Relaxed structures: Mn

Hydrostatic pressure was applied to Mn. The atoms and the lattice relaxed at each pressure.

Mn (R-3m), relaxed in rev-vdW-DF2 (VASP):
{"group": "R-3m", "cell": {"a": 2.467, "c": 17.924}, "sites": [["Mn", "3a", 0, 0, 0], ["Mn", "6c", 0, 0, 0.2221]]}

Mn (R-3m), relaxed in r2SCAN-L (VASP):
{"group": "R-3m", "cell": {"a": 2.473, "c": 18.018}, "sites": [["Mn", "3a", 0, 0, 0], ["Mn", "6c", 0, 0, 0.2224]]}

Mn (R-3m), at 5 GPa, relaxed in r2SCAN (our DFT code):
{"group": "R-3m", "cell": {"a": 2.445, "c": 17.839}, "sites": [["Mn", "3a", 0, 0, 0], ["Mn", "6c", 0, 0, 0.2224]]}

Mn (R-3m), at 5 GPa, relaxed in PBEsol (our DFT code):
{"group": "R-3m", "cell": {"a": 2.44, "c": 17.741}, "sites": [["Mn", "3a", 0, 0, 0], ["Mn", "6c", 0, 0, 0.2221]]}

Mn (R-3m), at 5 GPa, relaxed in rev-vdW-DF2 (VASP):
{"group": "R-3m", "cell": {"a": 2.453, "c": 17.827}, "sites": [["Mn", "3a", 0, 0, 0], ["Mn", "6c", 0, 0, 0.2221]]}

Mn (R-3m), at 5 GPa, relaxed in r2SCAN-L (VASP):
{"group": "R-3m", "cell": {"a": 2.459, "c": 17.912}, "sites": [["Mn", "3a", 0, 0, 0], ["Mn", "6c", 0, 0, 0.2224]]}

Mn (R-3m), at 5 GPa, relaxed in HSE06 (our DFT code) (doubtful: the cells may differ in a second way, such as a distortion that only some of them made, so their differences needn't come from the stated change):
{"group": "R-3m", "cell": {"a": 2.423, "c": 17.742}, "sites": [["Mn", "3a", 0, 0, 0], ["Mn", "6c", 0, 0, 0.2235]]}

Mn (R-3m), at 10 GPa, relaxed in r2SCAN (our DFT code):
{"group": "R-3m", "cell": {"a": 2.433, "c": 17.752}, "sites": [["Mn", "3a", 0, 0, 0], ["Mn", "6c", 0, 0, 0.2224]]}

Mn (R-3m), at 10 GPa, relaxed in PBEsol (our DFT code):
{"group": "R-3m", "cell": {"a": 2.429, "c": 17.656}, "sites": [["Mn", "3a", 0, 0, 0], ["Mn", "6c", 0, 0, 0.2221]]}

Mn (R-3m), at 10 GPa, relaxed in rev-vdW-DF2 (VASP):
{"group": "R-3m", "cell": {"a": 2.441, "c": 17.736}, "sites": [["Mn", "3a", 0, 0, 0], ["Mn", "6c", 0, 0, 0.2221]]}

Mn (R-3m), at 10 GPa, relaxed in r2SCAN-L (VASP):
{"group": "R-3m", "cell": {"a": 2.446, "c": 17.815}, "sites": [["Mn", "3a", 0, 0, 0], ["Mn", "6c", 0, 0, 0.2223]]}

Mn (R-3m), at 10 GPa, relaxed in HSE06 (our DFT code):
{"group": "R-3m", "cell": {"a": 2.413, "c": 17.623}, "sites": [["Mn", "3a", 0, 0, 0], ["Mn", "6c", 0, 0, 0.223]]}

Mn (R-3m), at 15 GPa, relaxed in r2SCAN (our DFT code):
{"group": "R-3m", "cell": {"a": 2.422, "c": 17.67}, "sites": [["Mn", "3a", 0, 0, 0], ["Mn", "6c", 0, 0, 0.2223]]}

Mn (R-3m), at 15 GPa, relaxed in PBEsol (our DFT code):
{"group": "R-3m", "cell": {"a": 2.417, "c": 17.574}, "sites": [["Mn", "3a", 0, 0, 0], ["Mn", "6c", 0, 0, 0.2221]]}

Mn (R-3m), at 15 GPa, relaxed in rev-vdW-DF2 (VASP):
{"group": "R-3m", "cell": {"a": 2.429, "c": 17.651}, "sites": [["Mn", "3a", 0, 0, 0], ["Mn", "6c", 0, 0, 0.2221]]}

Mn (R-3m), at 15 GPa, relaxed in r2SCAN-L (VASP):
{"group": "R-3m", "cell": {"a": 2.434, "c": 17.725}, "sites": [["Mn", "3a", 0, 0, 0], ["Mn", "6c", 0, 0, 0.2222]]}

Mn (R-3m), at 15 GPa, relaxed in HSE06 (our DFT code):
{"group": "R-3m", "cell": {"a": 2.403, "c": 17.535}, "sites": [["Mn", "3a", 0, 0, 0], ["Mn", "6c", 0, 0, 0.2228]]}

Mn (R-3m), at 15 GPa, relaxed in LDA (SIESTA):
{"group": "R-3m", "cell": {"a": 2.404, "c": 17.439}, "sites": [["Mn", "3a", 0, 0, 0], ["Mn", "6c", 0, 0, 0.2221]]}
